Tetragonal Sr2TiOsS6 from first principles

Sr2TiOsS6 was built from Sr2TiRuS6 (I4/m; itself made from SrRuO3 by substitution) by replacing Ru by Os.

The geometry is from PBE (GPAW, 550 eV cutoff) under symmetry constraints. Single-point runs followed with LAK (VASP). Values from the machine-learned potential MACE-MPA-0 follow a separate relaxation.

Computing times, on virtual CPUs of a shared server
Method | k-points | One run
PBE (GPAW) | 7×7×7 | 1.9 min on 8 CPUs
LAK (VASP) | 7×7×7 | not given
MACE-MPA-0 | n/a | under 1 s on 1 CPU
One run is the wall time to compute the 10-atom cell from scratch, at fixed geometry with those k-points, plus any analysis of its bands, orbitals and charges, which differs between methods.

A machine-learned potential finds that this structure, once disturbed, distorts and gains at least 29 meV per atom. The density of states is a broadened average over interpolated bands, and can be 20% or more from the value at the Fermi level itself. The formation energy's elemental references include the S8 molecule.

{"space_group": "I4/m (No. 87)", "abc_angstrom": [6.352, 6.352, 10.308], "angles": [90, 90, 90], "sites": [["S", "8h", 0.326, 0.173, 0], ["S", "4e", 0, 0, 0.2412], ["Ti", "2b", 0, 0, 0.5], ["Sr", "4d", 0, 0.5, 0.25], ["Os", "2a", 0, 0, 0]]}

Property | Method and value
Formation energy (eV/atom) | PBE gives −1.137, MACE-MPA-0 gives −1.114
Volume per atom (Å³) | PBE gives 20.79, MACE-MPA-0 gives 20.96
Bulk modulus (GPa) | MACE-MPA-0 gives 78
Density of states at E_F (states/eV per atom) | PBE gives 0.65, LAK gives 0.56

It has no band gap in PBE, and the states at the Fermi level are mainly Os d and S p.

At 0 K, MACE-MPA-0 finds it unstable, with imaginary vibration at the zone centre (down to 156i cm⁻¹).